Crystal record: Na3S2O (P3)

Na3S2O was built from NaO (P-62m) by replacing 66.7% of the O by S in an ordered pattern.

We optimised the atoms and lattice with plane-wave PBEsol in VASP, keeping the symmetry. We then ran the hybrid PBEsol0 (our DFT code) on the result. For comparison we relaxed it with the machine-learned potential MACE-MPA-0+D3(BJ).

Computing times, on virtual CPUs of a shared Intel Xeon (Granite Rapids) server
Method | k-points | One run
PBEsol (VASP) | 5×5×6 | not given
r2SCAN (our DFT code) | 5×5×6 | 3.2 min on 2 CPUs
PBEsol0 (our DFT code) | 3×3×4 | 5.3 min on 1 CPU
MACE-MPA-0+D3(BJ) | n/a | under 1 s on 1 CPU
One run is the wall time to compute the 12-atom cell from scratch, at fixed geometry with those k-points, plus any analysis of its bands, orbitals and charges, which differs between methods.

The formation energy's elemental references include the S8 molecule.

The crystal is trigonal (P3). Its primitive cell in POSCAR format:
Na3S2O
1.0
7.2732 0 0
-3.6366 6.2987 0
0 0 4.9901
S O Na
4 2 6
Direct
0.6667 0.3333 0.3326
0.6667 0.3333 0.7589
0.3333 0.6667 0.6008
0 0 0.0997
0.3333 0.6667 0.2594
0 0 0.76
0.9853 0.7196 0.5289
0.2804 0.2658 0.5289
0.7342 0.0147 0.5289
0.0361 0.4047 0.034
0.5953 0.6314 0.034
0.3686 0.9639 0.034

Property | Method and value
Band gap (eV) | PBEsol gives 1.10, PBEsol0 gives 3.01
Formation energy (eV/atom) | PBEsol gives −0.976, MACE-MPA-0+D3(BJ) gives −1.136
Volume per atom (Å³) | PBEsol gives 19.05, MACE-MPA-0+D3(BJ) gives 18.54
Mean static permittivity | PBEsol gives 7.5
Harmonic-mean electron mass (m_e) | PBEsol gives 0.314
Long-wavelength refractive index | PBEsol gives 1.93

In PBEsol the gap is indirect; the valence edge is mainly S p and O p; the conduction edge is mainly S p and S s.

At 0 K, PBEsol finds no imaginary vibration at the zone centre, though PBEsol in the program Quantum ESPRESSO finds it unstable against strain. Its PBEsol energy of mixing from NaO and NaS in the P-62m structure is −41 meV/atom.